Relaxed structures: LaOH

In LaOH, every La atom was replaced by Y, Er or Lu. Each began in the structure of LaOH, and the atoms and the lattice relaxed within its symmetry.

LaOH (F-43m), relaxed in PBEsol+D3(BJ) (GPAW):
{"group": "F-43m", "cell": {"a": 5.584}, "sites": [["H", "4d", 0.25, 0.25, 0.75], ["La", "4a", 0, 0, 0], ["O", "4c", 0.25, 0.25, 0.25]]}

LaOH (F-43m), relaxed in vdW-DF3-opt1 (Quantum ESPRESSO):
{"group": "F-43m", "cell": {"a": 5.645}, "sites": [["H", "4d", 0.25, 0.25, 0.75], ["La", "4a", 0, 0, 0], ["O", "4c", 0.25, 0.25, 0.25]]}

YOH (F-43m), relaxed in PBEsol (VASP):
{"group": "F-43m", "cell": {"a": 5.237}, "sites": [["H", "4d", 0.25, 0.25, 0.75], ["O", "4c", 0.25, 0.25, 0.25], ["Y", "4a", 0, 0, 0]]}

YOH (F-43m), relaxed in vdW-DF3-opt1 (Quantum ESPRESSO):
{"group": "F-43m", "cell": {"a": 5.255}, "sites": [["H", "4d", 0.25, 0.25, 0.75], ["O", "4c", 0.25, 0.25, 0.25], ["Y", "4a", 0, 0, 0]]}

ErOH (F-43m), spin-polarized, relaxed in r2SCAN (VASP):
{"group": "F-43m", "cell": {"a": 5.216}, "sites": [["Er", "4a", 0, 0, 0], ["H", "4d", 0.25, 0.25, 0.75], ["O", "4c", 0.25, 0.25, 0.25]]}

LuOH (F-43m), relaxed in PBEsol+D3(BJ) (GPAW):
{"group": "F-43m", "cell": {"a": 5.088}, "sites": [["H", "4d", 0.25, 0.25, 0.75], ["Lu", "4a", 0, 0, 0], ["O", "4c", 0.25, 0.25, 0.25]]}

LuOH (F-43m), relaxed in r2SCAN (VASP):
{"group": "F-43m", "cell": {"a": 5.158}, "sites": [["H", "4d", 0.25, 0.25, 0.75], ["Lu", "4a", 0, 0, 0], ["O", "4c", 0.25, 0.25, 0.25]]}

YOH (F-43m), held on the lattice of LaOH, relaxed in PBEsol (VASP):
{"group": "F-43m", "cell": {"a": 5.616}, "sites": [["H", "4d", 0.25, 0.25, 0.75], ["O", "4c", 0.25, 0.25, 0.25], ["Y", "4a", 0, 0, 0]]}

YOH (F-43m), held on the lattice of LaOH, relaxed in r2SCAN (VASP):
{"group": "F-43m", "cell": {"a": 5.666}, "sites": [["H", "4d", 0.25, 0.25, 0.75], ["O", "4c", 0.25, 0.25, 0.25], ["Y", "4a", 0, 0, 0]]}
